Relaxed structures: CoGe

Shear strain was applied to CoGe between [010] and [100]. The strain is the decrease of the right angle between them, in hundredths of a radian. Only the atoms relaxed in the strained cells.

CoGe (C2/m), +1.5% shear strain between [010] and [100], relaxed in PBEsol (GPAW):
{"group": "P-1", "cell": {"a": 3.722, "b": 4.874, "c": 6.031, "alpha": 99.13, "beta": 107.11, "gamma": 90.14}, "sites": [["Co", "1a", 0, 0, 0], ["Co", "1c", 0, 0.5, 0], ["Co", "2i", 0.1961, 0.3272, 0.3951], ["Ge", "2i", 0.1857, 0.8194, 0.367], ["Ge", "2i", 0.4312, 0.7184, 0.8608]]}

CoGe (C2/m), +3% shear strain between [010] and [100], relaxed in PBEsol (GPAW):
{"group": "P-1", "cell": {"a": 3.722, "b": 4.874, "c": 6.005, "alpha": 99.12, "beta": 106.33, "gamma": 90.29}, "sites": [["Co", "1a", 0, 0, 0], ["Co", "1c", 0, 0.5, 0], ["Co", "2i", 0.1948, 0.3272, 0.3952], ["Ge", "2i", 0.1878, 0.8195, 0.3669], ["Ge", "2i", 0.432, 0.7185, 0.8609]]}

CoGe (C2/m), +4.5% shear strain between [010] and [100], relaxed in PBEsol (GPAW):
{"group": "P-1", "cell": {"a": 3.723, "b": 4.874, "c": 5.979, "alpha": 99.12, "beta": 105.54, "gamma": 90.43}, "sites": [["Co", "1a", 0, 0, 0], ["Co", "1c", 0, 0.5, 0], ["Co", "2i", 0.1934, 0.3273, 0.3953], ["Ge", "2i", 0.19, 0.8196, 0.3668], ["Ge", "2i", 0.4329, 0.7187, 0.8611]]}
